Relaxed structures: Ba3WO6

In Ba3WO6, one Ba atom in 12 (5-fold site) was replaced by Rb or Sr. All runs used one cell of 40 atoms, in which the atoms and the lattice relaxed.

Ba3WO6 (C2/m), relaxed in r2SCAN+rVV10:
{"group": "C2/m", "cell": {"a": 10.488, "b": 6.074, "c": 6.303, "beta": 123.59}, "sites": [["Ba", "2a", 0, 0, 0], ["Ba", "4i", 0.2437, 0, 0.7297], ["O", "4i", 0.2056, 0.5, 0.8021], ["O", "8j", 0.0586, 0.2765, 0.3519], ["W", "2d", 0, 0.5, 0.5]]}

Rb substituting for Ba (5-fold site) in Ba3WO6 (C2/m), 1 in 12, spin-polarized, relaxed in r2SCAN:
40
Lattice="-3.4937 6.1245 5.2759 -3.4937 -6.1245 5.2759 10.5689 0 -0.0289" pbc="T T T"
Ba 0.033 0 0.041
O 2.455 0 1.04
Ba 7.02 0 1.357
O -0.638 -1.838 1.763
O 4.751 -1.342 1.777
O 4.751 1.342 1.777
O -0.638 1.838 1.763
W 3.575 0 2.577
O 7.692 -1.752 3.335
O 7.692 1.752 3.335
O 2.571 -1.413 3.37
O 2.571 1.413 3.37
Ba 5.282 -3.035 3.829
Ba 5.282 3.035 3.829
Rb -0.001 0 3.867
O -0.706 -3.216 4.22
O 4.742 0 4.165
O -0.706 3.216 4.22
Ba -3.422 0 5.212
Ba 1.717 -2.972 5.258
Ba 1.717 2.972 5.258
O 4.157 -2.905 6.297
O 4.157 2.905 6.297
O -1.176 0 6.511
Ba 3.605 0 6.654
Ba -1.739 -2.992 6.752
Ba -1.739 2.992 6.752
O -4.13 -1.625 7.111
O -4.13 1.625 7.111
O 1.123 -1.364 7.168
O 1.123 1.364 7.168
W 5.317 -3.016 7.858
W 5.317 3.016 7.858
W 0.048 0 7.983
O 4.141 -1.649 8.639
O 4.141 1.649 8.639
O -1.048 -1.372 8.827
O -1.048 1.372 8.827
Ba -3.433 0 9.11
O 1.208 0 9.534

Rb substituting for Ba (5-fold site) in Ba3WO6 (C2/m), 1 in 12, spin-polarized, relaxed in PBEsol:
40
Lattice="-3.4472 6.0704 5.247 -3.4472 -6.0704 5.247 10.4607 0 -0.0073" pbc="T T T"
Ba 0.024 0 0.041
O 2.43 0 1.034
Ba 6.963 0 1.388
O -0.612 -1.813 1.761
O 4.736 -1.337 1.775
O 4.736 1.337 1.775
O -0.612 1.813 1.761
W 3.558 0 2.578
O 7.592 -1.727 3.336
O 7.592 1.727 3.336
O 2.545 -1.422 3.351
O 2.545 1.422 3.351
Ba 5.237 -3.003 3.814
Rb 0.014 0 3.827
Ba 5.237 3.003 3.814
O -0.691 -3.179 4.217
O 4.697 0 4.171
O -0.691 3.179 4.217
Ba 1.714 -2.945 5.239
Ba -3.379 0 5.195
Ba 1.714 2.945 5.239
O 4.141 -2.873 6.26
O 4.141 2.873 6.26
O -1.125 0 6.439
Ba -1.719 -2.98 6.721
Ba 3.569 0 6.653
Ba -1.719 2.98 6.721
O -4.049 -1.595 7.093
O -4.049 1.595 7.093
O 1.157 -1.361 7.15
O 1.157 1.361 7.15
W 5.27 -2.981 7.843
W 5.27 2.981 7.843
W 0.057 0 7.943
O 4.094 -1.626 8.615
O 4.094 1.626 8.615
O -1.055 -1.369 8.759
O -1.055 1.369 8.759
Ba -3.388 0 9.078
O 1.19 0 9.516

Rb substituting for Ba (5-fold site) in Ba3WO6 (C2/m), 1 in 12, spin-polarized, relaxed in r2SCAN+rVV10:
40
Lattice="-3.4852 6.0907 5.2608 -3.4852 -6.0907 5.2608 10.5216 0 -0.0431" pbc="T T T"
Ba 0.039 0 0.042
O 2.441 0 1.025
Ba 6.994 0 1.333
O -0.633 -1.818 1.765
O 4.732 -1.339 1.765
O 4.732 1.339 1.765
O -0.633 1.818 1.765
W 3.557 0 2.56
O 7.652 -1.737 3.315
O 7.652 1.737 3.315
O 2.553 -1.41 3.354
O 2.553 1.41 3.354
Ba 5.251 -3.02 3.818
Ba 5.251 3.02 3.818
Rb -0.005 0 3.861
O -0.711 -3.212 4.213
O 4.716 0 4.152
O -0.711 3.212 4.213
Ba 1.695 -2.952 5.233
Ba -3.41 0 5.194
Ba 1.695 2.952 5.233
O 4.121 -2.898 6.263
O 4.121 2.898 6.263
O -1.179 0 6.481
Ba 3.575 0 6.612
Ba -1.737 -2.976 6.721
Ba -1.737 2.976 6.721
O -4.124 -1.615 7.083
O 1.113 -1.362 7.14
O 1.113 1.362 7.14
O -4.124 1.615 7.083
W 5.281 -3.001 7.819
W 5.281 3.001 7.819
W 0.04 0 7.954
O 4.104 -1.634 8.596
O 4.104 1.634 8.596
O -1.052 -1.368 8.799
O -1.052 1.368 8.799
Ba -3.433 0 9.085
O 1.202 0 9.501

Rb substituting for Ba (5-fold site) in Ba3WO6 (C2/m), 1 in 12, spin-polarized, relaxed in HSE06:
40
Lattice="-3.5051 6.1339 5.2497 -3.5051 -6.1339 5.2497 10.5797 0 -0.0446" pbc="T T T"
Ba 0.043 0 0.024
O 2.438 0 1.052
Ba 6.976 0 1.323
O -0.635 -1.841 1.743
O 4.736 -1.342 1.738
O 4.736 1.342 1.738
O -0.635 1.841 1.743
W 3.581 0 2.565
O 7.713 -1.768 3.282
O 7.713 1.768 3.282
O 2.587 -1.414 3.367
O 2.587 1.414 3.367
Ba 5.27 -3.006 3.776
Ba 5.27 3.006 3.776
Rb 0.015 0 3.857
O 4.761 0 4.118
O -0.765 -3.255 4.211
O -0.765 3.255 4.211
Ba 1.702 -2.98 5.223
Ba -3.43 0 5.186
Ba 1.702 2.98 5.223
O 4.15 -2.845 6.276
O 4.15 2.845 6.276
O -1.199 0 6.499
Ba 3.571 0 6.562
Ba -1.719 -2.986 6.74
Ba -1.719 2.986 6.74
O -4.116 -1.649 7.086
O 1.082 -1.369 7.125
O 1.082 1.369 7.125
O -4.116 1.649 7.086
W 5.349 -3.04 7.782
W 5.349 3.04 7.782
W 0.036 0 7.951
O 4.116 -1.631 8.542
O 4.116 1.631 8.542
O -1.058 -1.367 8.808
O -1.058 1.367 8.808
Ba -3.426 0 9.075
O 1.195 0 9.485

Sr substituting for Ba (5-fold site) in Ba3WO6 (C2/m), 1 in 12, relaxed in r2SCAN:
40
Lattice="-3.4593 6.1039 5.2484 -3.4593 -6.1039 5.2484 10.5009 0 -0.005" pbc="T T T"
O 2.355 0 1.063
Ba 6.988 0 1.479
O 4.571 -1.378 1.844
O 4.571 1.378 1.844
O -0.582 -1.632 1.95
O -0.582 1.632 1.95
W -1.722 -3.033 2.645
W 3.494 0 2.643
W -1.722 3.033 2.645
O 7.621 -1.711 3.442
O 7.621 1.711 3.442
O 2.334 -1.328 3.45
O 2.334 1.328 3.45
Sr 0.143 0 3.735
Ba 5.3 -3.038 3.834
Ba 5.3 3.038 3.834
O -0.607 -3.119 4.211
O 4.661 0 4.174
O -0.607 3.119 4.211
Ba 1.802 -3.073 5.236
Ba 1.802 3.073 5.236
Ba -3.334 0 5.29
O -0.849 0 6.11
O 4.209 -3.142 6.302
O 4.209 3.142 6.302
Ba -1.707 -3.12 6.656
Ba 3.574 0 6.657
Ba -1.707 3.12 6.656
O -4.094 -1.728 7.037
O -4.094 1.728 7.037
O 1.261 -1.37 7.134
O 1.261 1.37 7.134
W 0.076 0 7.813
O -1.119 -1.348 8.527
O -1.119 1.348 8.527
O 4.196 -1.69 8.656
O 4.196 1.69 8.656
Ba -3.476 0 9.067
O 1.087 0 9.473
Ba 3.5 0 10.486

Sr substituting for Ba (5-fold site) in Ba3WO6 (C2/m), 1 in 12, relaxed in PBEsol:
40
Lattice="-3.4197 6.0544 5.2185 -3.4197 -6.0544 5.2185 10.4005 0 0.0082" pbc="T T T"
Ba 10.325 0 0.008
O 2.35 0 1.041
Ba 6.92 0 1.482
O -0.552 -1.612 1.946
O 4.559 -1.376 1.852
O 4.559 1.376 1.852
O -0.552 1.612 1.946
W -1.704 -3.01 2.629
W 3.468 0 2.635
W -1.704 3.01 2.629
O 7.53 -1.686 3.423
O 2.298 -1.329 3.427
O 2.298 1.329 3.427
O 7.53 1.686 3.423
Sr 0.151 0 3.714
Ba 5.257 -3.018 3.812
Ba 5.257 3.018 3.812
O -0.608 -3.101 4.211
O 4.611 0 4.185
O -0.608 3.101 4.211
Ba 1.791 -3.049 5.213
Ba 1.791 3.049 5.213
Ba -3.302 0 5.254
O -0.839 0 6.072
O 4.187 -3.114 6.256
O 4.187 3.114 6.256
Ba -1.688 -3.095 6.633
Ba 3.542 0 6.641
Ba -1.688 3.095 6.633
O -4.023 -1.702 7.007
O -4.023 1.702 7.007
O 1.271 -1.368 7.097
O 1.271 1.368 7.097
W 0.083 0 7.776
O -1.114 -1.347 8.487
O -1.114 1.347 8.487
O 4.141 -1.666 8.611
O 4.141 1.666 8.611
Ba -3.426 0 9.005
O 1.09 0 9.437

Sr substituting for Ba (5-fold site) in Ba3WO6 (C2/m), 1 in 12, relaxed in r2SCAN+rVV10:
40
Lattice="-3.4506 6.0687 5.2369 -3.4506 -6.0687 5.2369 10.4534 0 -0.0188" pbc="T T T"
O 2.336 0 1.053
Ba 6.951 0 1.461
O 4.546 -1.377 1.831
O 4.546 1.377 1.831
O -0.578 -1.618 1.944
O -0.578 1.618 1.944
W -1.718 -3.013 2.64
W 3.474 0 2.631
W -1.718 3.013 2.64
O 7.579 -1.695 3.422
O 2.319 -1.325 3.439
O 2.319 1.325 3.439
O 7.579 1.695 3.422
Sr 0.134 0 3.729
Ba 5.268 -3.018 3.824
Ba 5.268 3.018 3.824
O -0.603 -3.098 4.203
O 4.647 0 4.157
O -0.603 3.098 4.203
Ba 1.79 -3.058 5.217
Ba 1.79 3.058 5.217
Ba -3.32 0 5.283
O -0.85 0 6.083
O 4.176 -3.128 6.274
O 4.176 3.128 6.274
Ba -1.706 -3.103 6.628
Ba 3.557 0 6.624
Ba -1.706 3.103 6.628
O -4.088 -1.713 7.019
O -4.088 1.713 7.019
O 1.251 -1.367 7.114
O 1.251 1.367 7.114
W 0.066 0 7.788
O -1.132 -1.345 8.498
O -1.132 1.345 8.498
O 4.166 -1.676 8.627
O 4.166 1.676 8.627
Ba -3.477 0 9.05
O 1.065 0 9.451
Ba 3.464 0 10.448

Sr substituting for Ba (5-fold site) in Ba3WO6 (C2/m), 1 in 12, relaxed in HSE06:
40
Lattice="-3.4437 6.1066 5.2226 -3.4437 -6.1066 5.2226 10.4846 0 0.0155" pbc="T T T"
O 2.368 0 1.063
Ba 6.982 0 1.49
O 4.577 -1.371 1.85
O 4.577 1.371 1.85
O -0.577 -1.639 1.943
O -0.577 1.639 1.943
W -1.716 -3.037 2.631
W 3.497 0 2.639
W -1.716 3.037 2.631
O 7.614 -1.718 3.441
O 2.337 -1.326 3.437
O 2.337 1.326 3.437
O 7.614 1.718 3.441
Sr 0.158 0 3.715
Ba 5.305 -3.043 3.82
Ba 5.305 3.043 3.82
O -0.613 -3.125 4.196
O 4.643 0 4.173
O -0.613 3.125 4.196
Ba 1.806 -3.071 5.221
Ba 1.806 3.071 5.221
Ba -3.324 0 5.259
O -0.839 0 6.097
O 4.227 -3.14 6.285
O 4.227 3.14 6.285
Ba -1.698 -3.12 6.641
Ba 3.569 0 6.65
Ba -1.698 3.12 6.641
O -4.066 -1.734 7.009
O -4.066 1.734 7.009
O 1.268 -1.365 7.107
O 1.268 1.365 7.107
W 0.09 0 7.788
O -1.098 -1.343 8.501
O -1.098 1.343 8.501
O 4.199 -1.695 8.626
O 4.199 1.695 8.626
Ba -3.442 0 9.019
O 1.104 0 9.435
Ba 3.523 0 10.458
